Relaxed structures: HfCuZn

Films of HfCuZn with (11-20) faces were cut to different thicknesses. Each has the bulk's composition, and bare surfaces. The in-plane lattice was held at the bulk's, and all atoms relaxed.

HfCuZn (P-6m2), relaxed in r2SCAN+SOC:
{"group": "P-6m2", "cell": {"a": 4.251, "c": 3.006}, "sites": [["Cu", "1b", 0, 0, 0.5], ["Hf", "1e", "2/3", "1/3", 0], ["Zn", "1d", "1/3", "2/3", 0.5]]}

The (11-20) surface of HfCuZn (P-6m2), 6.4 Å film, relaxed in r2SCAN:
9
Lattice="3.0084 0 0 0 7.3662 0 0 0 17.2775" pbc="T T F"
Zn 1.504 6.143 6.346
Cu 1.504 1.241 6.548
Hf 0 3.719 6.65
Zn 1.504 2.427 8.639
Cu 1.504 4.915 8.639
Hf 0 7.283 8.639
Hf 0 3.719 10.628
Cu 1.504 1.241 10.729
Zn 1.504 6.143 10.931

The (11-20) surface of HfCuZn (P-6m2), 6.4 Å film, relaxed in PBEsol:
9
Lattice="2.8921 0 0 0 7.4088 0 0 0 17.2775" pbc="T T F"
Zn 1.446 6.182 6.339
Cu 1.446 1.244 6.546
Hf 0 3.73 6.628
Zn 1.446 2.447 8.639
Cu 1.446 4.947 8.639
Hf 0 7.337 8.639
Hf 0 3.73 10.65
Cu 1.446 1.244 10.731
Zn 1.446 6.182 10.939

The (11-20) surface of HfCuZn (P-6m2), 6.4 Å film, relaxed in r2SCAN+SOC:
9
Lattice="3.0063 0 0 0 7.3631 0 0 0 17.2775" pbc="T T F"
Zn 1.503 6.14 6.348
Cu 1.503 1.241 6.549
Hf 0 3.716 6.651
Zn 1.503 2.426 8.639
Cu 1.503 4.913 8.639
Hf 0 7.282 8.639
Hf 0 3.716 10.626
Cu 1.503 1.241 10.729
Zn 1.503 6.14 10.93

The (11-20) surface of HfCuZn (P-6m2), 8.6 Å film, relaxed in r2SCAN:
12
Lattice="3.0084 0 0 0 7.3662 0 0 0 19.4162" pbc="T T F"
Zn 1.504 6.129 6.307
Cu 1.504 1.261 6.56
Hf 0 3.678 6.698
Hf 0 7.354 8.517
Cu 1.504 4.9 8.635
Zn 1.504 2.459 8.745
Zn 1.504 6.142 10.671
Cu 1.504 1.217 10.782
Hf 0 3.671 10.899
Hf 0 7.361 12.718
Cu 1.504 4.944 12.856
Zn 1.504 2.446 13.11

The (11-20) surface of HfCuZn (P-6m2), 8.6 Å film, relaxed in PBEsol:
12
Lattice="2.8921 0 0 0 7.4088 0 0 0 19.4162" pbc="T T F"
Zn 1.446 6.17 6.286
Cu 1.446 1.272 6.547
Hf 0 3.704 6.665
Hf 0 7.389 8.512
Cu 1.446 4.925 8.644
Zn 1.446 2.471 8.731
Zn 1.446 6.175 10.685
Cu 1.446 1.22 10.772
Hf 0 3.684 10.904
Hf 0 0 12.751
Cu 1.446 4.977 12.87
Zn 1.446 2.466 13.13

The (11-20) surface of HfCuZn (P-6m2), 8.6 Å film, relaxed in r2SCAN+SOC:
12
Lattice="3.0063 0 0 0 7.3631 0 0 0 19.4162" pbc="T T F"
Zn 1.503 6.125 6.311
Cu 1.503 1.262 6.561
Hf 0 3.675 6.699
Hf 0 7.352 8.519
Cu 1.503 4.899 8.635
Zn 1.503 2.458 8.745
Zn 1.503 6.14 10.671
Cu 1.503 1.217 10.782
Hf 0 3.67 10.897
Hf 0 7.357 12.717
Cu 1.503 4.943 12.855
Zn 1.503 2.444 13.105

The (11-20) surface of HfCuZn (P-6m2), 10.7 Å film, relaxed in r2SCAN:
15
Lattice="3.0084 0 0 0 7.3662 0 0 0 21.555" pbc="T T F"
Zn 1.504 6.133 6.324
Cu 1.504 1.255 6.561
Hf 0 3.686 6.704
Hf 0 7.333 8.561
Zn 1.504 2.439 8.729
Cu 1.504 4.919 8.662
Cu 1.504 1.199 10.777
Hf 0 3.717 10.777
Zn 1.504 6.167 10.777
Zn 1.504 2.439 12.826
Cu 1.504 4.919 12.893
Hf 0 7.333 12.994
Hf 0 3.686 14.851
Cu 1.504 1.255 14.994
Zn 1.504 6.133 15.231

The (11-20) surface of HfCuZn (P-6m2), 10.7 Å film, relaxed in PBEsol:
15
Lattice="2.8921 0 0 0 7.4088 0 0 0 21.555" pbc="T T F"
Zn 1.446 6.173 6.286
Cu 1.446 1.262 6.545
Hf 0 3.711 6.67
Hf 0 7.367 8.537
Zn 1.446 2.445 8.714
Cu 1.446 4.949 8.652
Cu 1.446 1.206 10.777
Hf 0 3.745 10.777
Zn 1.446 6.212 10.777
Zn 1.446 2.445 12.841
Cu 1.446 4.949 12.903
Hf 0 7.367 13.018
Hf 0 3.711 14.885
Cu 1.446 1.262 15.01
Zn 1.446 6.173 15.268

The (11-20) surface of HfCuZn (P-6m2), 10.7 Å film, relaxed in r2SCAN+SOC:
15
Lattice="3.0063 0 0 0 7.3631 0 0 0 21.555" pbc="T T F"
Zn 1.503 6.129 6.327
Cu 1.503 1.255 6.563
Hf 0 3.684 6.707
Hf 0 7.33 8.561
Zn 1.503 2.438 8.729
Cu 1.503 4.918 8.663
Cu 1.503 1.198 10.777
Hf 0 3.716 10.777
Zn 1.503 6.164 10.777
Zn 1.503 2.438 12.826
Cu 1.503 4.918 12.892
Hf 0 7.33 12.994
Hf 0 3.684 14.848
Cu 1.503 1.255 14.992
Zn 1.503 6.129 15.228

The (11-20) surface of HfCuZn (P-6m2), 12.8 Å film, relaxed in r2SCAN:
18
Lattice="3.0084 0 0 0 7.3662 0 0 0 23.6937" pbc="T T F"
Zn 1.504 6.133 6.346
Cu 1.504 1.255 6.559
Hf 0 3.669 6.685
Hf 0 7.345 8.584
Zn 1.504 2.436 8.723
Cu 1.504 4.918 8.658
Cu 1.504 1.22 10.804
Hf 0 3.698 10.78
Zn 1.504 6.157 10.772
Hf 0 0.014 12.913
Zn 1.504 2.473 12.922
Cu 1.504 4.903 12.89
Cu 1.504 1.235 15.036
Zn 1.504 6.12 14.97
Hf 0 3.662 15.109
Hf 0 7.352 17.009
Cu 1.504 4.938 17.135
Zn 1.504 2.45 17.347

The (11-20) surface of HfCuZn (P-6m2), 12.8 Å film, relaxed in PBEsol:
18
Lattice="2.8921 0 0 0 7.4088 0 0 0 23.6937" pbc="T T F"
Zn 1.446 6.167 6.293
Cu 1.446 1.255 6.535
Hf 0 3.694 6.659
Hf 0 7.383 8.541
Cu 1.446 4.949 8.643
Zn 1.446 2.442 8.703
Cu 1.446 1.227 10.791
Hf 0 3.726 10.77
Zn 1.446 6.2 10.766
Hf 0 0.021 12.923
Zn 1.446 2.495 12.927
Cu 1.446 4.931 12.902
Zn 1.446 6.147 14.991
Cu 1.446 1.245 15.05
Hf 0 3.678 15.153
Hf 0 7.399 17.035
Cu 1.446 4.96 17.159
Zn 1.446 2.463 17.401

The (11-20) surface of HfCuZn (P-6m2), 12.8 Å film, relaxed in r2SCAN+SOC:
18
Lattice="3.0063 0 0 0 7.3631 0 0 0 23.6937" pbc="T T F"
Zn 1.503 6.129 6.35
Cu 1.503 1.255 6.562
Hf 0 3.667 6.688
Hf 0 7.343 8.584
Zn 1.503 2.436 8.725
Cu 1.503 4.916 8.659
Cu 1.503 1.219 10.805
Hf 0 3.696 10.782
Zn 1.503 6.154 10.772
Hf 0 0.015 12.912
Zn 1.503 2.473 12.922
Cu 1.503 4.901 12.889
Cu 1.503 1.235 15.035
Zn 1.503 6.117 14.968
Hf 0 3.661 15.109
Hf 0 7.349 17.006
Cu 1.503 4.936 17.132
Zn 1.503 2.447 17.343
